Relaxed structures: Nb2CN

In Nb2CN, a fraction x of the Nb atoms was replaced by Ta. Every composition used one cell of 8 atoms with 4 of these sites, and the atoms and the lattice relaxed.

TaNb3C2N2 (I4/mmm), relaxed in PBEsol:
{"group": "I4/mmm", "cell": {"a": 4.41, "c": 8.837}, "sites": [["C", "4e", 0, 0, 0.2479], ["N", "4c", 0, 0.5, 0], ["Nb", "2b", 0, 0, 0.5], ["Nb", "4d", 0, 0.5, 0.25], ["Ta", "2a", 0, 0, 0]]}

TaNbCN (I-4m2), unstable to distortion according to a learned potential, relaxed in PBEsol:
{"group": "I-4m2", "cell": {"a": 4.411, "c": 8.826}, "sites": [["C", "4e", 0, 0, 0.252], ["N", "4f", 0, 0.5, 0.0016], ["Nb", "2a", 0, 0, 0], ["Nb", "2d", 0, 0.5, 0.75], ["Ta", "2b", 0, 0, 0.5], ["Ta", "2c", 0, 0.5, 0.25]]}

Ta3NbC2N2 (I4/mmm), relaxed in PBEsol:
{"group": "I4/mmm", "cell": {"a": 4.407, "c": 8.827}, "sites": [["C", "4c", 0, 0.5, 0], ["N", "4e", 0, 0, 0.2485], ["Nb", "2b", 0, 0, 0.5], ["Ta", "2a", 0, 0, 0], ["Ta", "4d", 0, 0.5, 0.25]]}

Ta2CN (P4/mmm), relaxed in r2SCAN:
{"group": "P4/mmm", "cell": {"a": 3.131, "c": 4.43}, "sites": [["C", "1a", 0, 0, 0], ["N", "1d", 0.5, 0.5, 0.5], ["Ta", "1b", 0, 0, 0.5], ["Ta", "1c", 0.5, 0.5, 0]]}
